CaPdAgPb2 (I-4m2)

CaPdAgPb2 was modelled from CaPdAgSi2 (I-4m2) by replacing Si by Pb.

Method
r2SCAN: meta-GGA DFT (VASP), gave the structure
HSE06: hybrid DFT (VASP), at the r2SCAN geometry
PBEsol: plane-wave DFT (VASP), relaxed for itself
PET-OMat-S: machine-learned potential, relaxed for itself

Computing times, on virtual CPUs of a shared Intel Xeon server
Method | k-points | One run
r2SCAN (VASP) | 10×10×10 | not given
r2SCAN (GPAW) | 10×10×10 | 11 min on 8 CPUs
PBEsol (VASP) | 10×10×10 | not given
rMS-RPBEl (VASP) | 10×10×10 | not given
LAK (VASP) | 10×10×10 | not given
HSE06 (VASP) | 8×8×8 | not given
PET-OMat-S | n/a | under 1 s on 1 CPU
PBEsol+DMFT (w2dynamics) | 8×8×8 | not given
One run is the wall time to compute the 5-atom cell from scratch, at fixed geometry with those k-points, plus any analysis of its bands, orbitals and charges, which differs between methods. HSE06 (VASP) takes its exact exchange from every second k-point along each axis. DMFT's k-points and times are for primitive cells, which can have fewer atoms, and one run covers its bands and all the iterations of its loop.

A machine-learned potential finds that this structure, once disturbed, distorts and gains at least 98 meV per atom. HSE06 tends to make a metal's bands too wide and its moments too large, so a GGA is often nearer to measurement. The density of states is a broadened average over interpolated bands, and can be 20% or more from the value at the Fermi level itself.

Structure
data_CaPdAgPb2
_symmetry_space_group_name_H-M 'I-4m2'
_symmetry_Int_Tables_number 119
_cell_length_a 4.688
_cell_length_b 4.688
_cell_length_c 11.716
_cell_angle_alpha 90
_cell_angle_beta 90
_cell_angle_gamma 90
loop_
_atom_site_label
_atom_site_fract_x
_atom_site_fract_y
_atom_site_fract_z
Pb1 0 0 0.3737
Ca1 0 0 0
Pd1 0 0.5 0.25
Ag1 0.5 0 0.25

Properties
Formation energy (eV/atom): r2SCAN gives −0.273, PBEsol gives −0.215, PET-OMat-S gives −0.211
Volume per atom (Å³): r2SCAN gives 25.75, PBEsol gives 25.12, PET-OMat-S gives 26.67
Density of states at E_F (states/eV per atom): r2SCAN gives 0.47, HSE06 gives 0.39, PBEsol gives 0.49

It has no band gap in r2SCAN, and the states at the Fermi level are mainly Pb p and Pd d. It has none in HSE06 either. Dynamical mean-field theory (PBEsol+DMFT in w2dynamics; U = 5.1 eV and J = 0.7 eV on Pd d) describes the paramagnet at 600 K. Such results depend on U and J. The paramagnet is a Fermi liquid. It has a mass enhancement of 1.0 and no large unscreened d moment.

Stability
At 0 K, PET-OMat-S finds it unstable, with imaginary vibration at the zone centre (down to 41i cm⁻¹).